Computed properties of HfW2RuO8 (Cmm2)

The starting structure is that of RuO2 (P4_2/mnm), with 1/2 of the Ru replaced by W and 1/4 of the Ru replaced by Hf in one ordered arrangement.

r2SCAN: meta-GGA DFT (our DFT code), gave the structure
HSE06: hybrid DFT (our DFT code), at the r2SCAN geometry
PBEsol: plane-wave DFT (our DFT code), relaxed for itself
PET-OMAD-S: machine-learned potential, relaxed for itself

Computing times, on virtual CPUs of a shared AMD EPYC server
Method | k-points | One run
r2SCAN (our DFT code) | 7×7×6 | 2.1 min on 1 CPU
r2SCAN (VASP) | 7×7×6 | not given
PBEsol (our DFT code) | 7×7×6 | 80 s on 1 CPU
r2SCAN+rVV10 (our DFT code) | 7×7×6 | 81 s on 1 CPU
OFR2 (VASP) | 7×7×6 | not given
r2SCAN-L (VASP) | 7×7×6 | not given
HSE06 (our DFT code) | 7×7×6 | 4.7 min on 6 CPUs
PET-OMAD-S | n/a | under 1 s on 1 CPU
PBEsol+DMFT (w2dynamics) | 8×8×6 | not given
One run is the wall time to compute the 12-atom cell from scratch, at fixed geometry with those k-points, plus any analysis of its bands, orbitals and charges, which differs between methods. DMFT's k-points and times are for primitive cells, which can have fewer atoms, and one run covers its bands and all the iterations of its loop.

HSE06 tends to make a metal's bands too wide and its moments too large, so a GGA is often nearer to measurement. The density of states is a broadened average over interpolated bands, and can be 20% or more from the value at the Fermi level itself.

The crystal is orthorhombic (Cmm2). Its primitive cell in fractional coordinates:
a, b, c = 4.865, 4.865, 5.786 Å; α, β, γ = 90°, 90°, 90.18°
O 0.8114 0.8114 0.2572
O 0.1886 0.1886 0.2572
O 0.2956 0.7044 0.994
O 0.7044 0.2956 0.994
O 0.7801 0.7801 0.7304
O 0.2199 0.2199 0.7304
O 0.2837 0.7163 0.5227
O 0.7163 0.2837 0.5227
Ru 0 0 0.9705
Hf 0.5 0.5 0.249
W 0.5 0.5 0.7583
W 0 0 0.5139

Property | Method and value
Formation energy (eV/atom) | r2SCAN gives −2.262, PBEsol gives −2.138
Volume per atom (Å³) | r2SCAN gives 11.41, PBEsol gives 11.30, PET-OMAD-S gives 11.34
Bulk modulus (GPa) | PBEsol gives 257, PET-OMAD-S gives 242
Density of states within 0.4 eV of E_F (states/eV per atom) | r2SCAN gives 0.33, HSE06 gives 0.17, PBEsol gives 0.33
Shear modulus (GPa) | PBEsol gives 107, PET-OMAD-S gives 95
Debye temperature from elasticity (K) | PBEsol gives 498, PET-OMAD-S gives 471
Highest phonon at Γ (cm⁻¹) | PBEsol gives 819, PET-OMAD-S gives 788

It has no band gap in r2SCAN, and the states at the Fermi level are mainly W d. It has none in HSE06 either. Dynamical mean-field theory (PBEsol+DMFT in w2dynamics; U = 4.8 eV and J = 0.62 eV on Ru d; a static U of 8 eV on O p) describes the paramagnet at 600 K. Such results depend on U and J, and some true Mott insulators stay metals. The paramagnet is a Fermi liquid. It has a mass enhancement of 1.0 and no large unscreened d moment.

At 0 K, PBEsol finds no imaginary vibration at the zone centre.